Relaxed structures: HfAuIn

In HfAuIn, a fraction x of the In atoms was replaced by Ga. Every composition used one cell of 12 atoms with 4 of these sites, and the atoms and the lattice relaxed.

HfAuIn (F-43m), relaxed in HSE06:
{"group": "F-43m", "cell": {"a": 6.434}, "sites": [["Au", "4d", 0.25, 0.25, 0.75], ["Hf", "4a", 0, 0, 0], ["In", "4b", 0, 0, 0.5]]}

HfAuIn (F-43m), relaxed in HSE12:
{"group": "F-43m", "cell": {"a": 6.429}, "sites": [["Au", "4d", 0.25, 0.25, 0.75], ["Hf", "4a", 0, 0, 0], ["In", "4b", 0, 0, 0.5]]}

Hf4Au4In3Ga (P-43m), relaxed in PBEsol:
{"group": "P-43m", "cell": {"a": 6.343}, "sites": [["Au", "4e", 0.2551, 0.2551, 0.7449], ["Ga", "1b", 0.5, 0.5, 0.5], ["Hf", "1a", 0, 0, 0], ["Hf", "3c", 0, 0.5, 0.5], ["In", "3d", 0, 0, 0.5]]}

Hf4Au4In3Ga (P-43m), relaxed in r2SCAN:
{"group": "P-43m", "cell": {"a": 6.38}, "sites": [["Au", "4e", 0.255, 0.255, 0.745], ["Ga", "1b", 0.5, 0.5, 0.5], ["Hf", "1a", 0, 0, 0], ["Hf", "3c", 0, 0.5, 0.5], ["In", "3d", 0, 0, 0.5]]}

Hf4Au4In3Ga (P-43m), relaxed in HSE12:
{"group": "P-43m", "cell": {"a": 6.38}, "sites": [["Au", "4e", 0.2547, 0.2547, 0.7453], ["Ga", "1b", 0.5, 0.5, 0.5], ["Hf", "1a", 0, 0, 0], ["Hf", "3c", 0, 0.5, 0.5], ["In", "3d", 0, 0, 0.5]]}

Hf2Au2InGa (P-4m2), relaxed in HSE06:
{"group": "P-4m2", "cell": {"a": 4.479, "c": 6.34}, "sites": [["Au", "2g", 0, 0.5, 0.2587], ["Ga", "1d", 0, 0, 0.5], ["Hf", "1a", 0, 0, 0], ["Hf", "1c", 0.5, 0.5, 0.5], ["In", "1b", 0.5, 0.5, 0]]}

Hf2Au2InGa (P-4m2), relaxed in PBEsol:
{"group": "P-4m2", "cell": {"a": 4.45, "c": 6.298}, "sites": [["Au", "2g", 0, 0.5, 0.2592], ["Ga", "1d", 0, 0, 0.5], ["Hf", "1a", 0, 0, 0], ["Hf", "1c", 0.5, 0.5, 0.5], ["In", "1b", 0.5, 0.5, 0]]}

Hf2Au2InGa (P-4m2), relaxed in r2SCAN:
{"group": "P-4m2", "cell": {"a": 4.474, "c": 6.334}, "sites": [["Au", "2g", 0, 0.5, 0.2591], ["Ga", "1d", 0, 0, 0.5], ["Hf", "1a", 0, 0, 0], ["Hf", "1c", 0.5, 0.5, 0.5], ["In", "1b", 0.5, 0.5, 0]]}

Hf2Au2InGa (P-4m2), relaxed in HSE12:
{"group": "P-4m2", "cell": {"a": 4.476, "c": 6.334}, "sites": [["Au", "2g", 0, 0.5, 0.2587], ["Ga", "1d", 0, 0, 0.5], ["Hf", "1a", 0, 0, 0], ["Hf", "1c", 0.5, 0.5, 0.5], ["In", "1b", 0.5, 0.5, 0]]}

Hf4Au4InGa3 (P-43m), relaxed in PBEsol:
{"group": "P-43m", "cell": {"a": 6.245}, "sites": [["Au", "4e", 0.2543, 0.2543, 0.2543], ["Ga", "3c", 0, 0.5, 0.5], ["Hf", "1b", 0.5, 0.5, 0.5], ["Hf", "3d", 0, 0, 0.5], ["In", "1a", 0, 0, 0]]}

Hf4Au4InGa3 (P-43m), relaxed in r2SCAN:
{"group": "P-43m", "cell": {"a": 6.278}, "sites": [["Au", "4e", 0.2542, 0.2542, 0.2542], ["Ga", "3c", 0, 0.5, 0.5], ["Hf", "1b", 0.5, 0.5, 0.5], ["Hf", "3d", 0, 0, 0.5], ["In", "1a", 0, 0, 0]]}

Hf4Au4InGa3 (P-43m), relaxed in HSE12:
{"group": "P-43m", "cell": {"a": 6.281}, "sites": [["Au", "4e", 0.254, 0.254, 0.254], ["Ga", "3c", 0, 0.5, 0.5], ["Hf", "1b", 0.5, 0.5, 0.5], ["Hf", "3d", 0, 0, 0.5], ["In", "1a", 0, 0, 0]]}

HfAuGa (F-43m), relaxed in HSE06:
{"group": "F-43m", "cell": {"a": 6.235}, "sites": [["Au", "4d", 0.25, 0.25, 0.75], ["Ga", "4b", 0, 0, 0.5], ["Hf", "4a", 0, 0, 0]]}

HfAuGa (F-43m), relaxed in HSE12:
{"group": "F-43m", "cell": {"a": 6.229}, "sites": [["Au", "4d", 0.25, 0.25, 0.75], ["Ga", "4b", 0, 0, 0.5], ["Hf", "4a", 0, 0, 0]]}
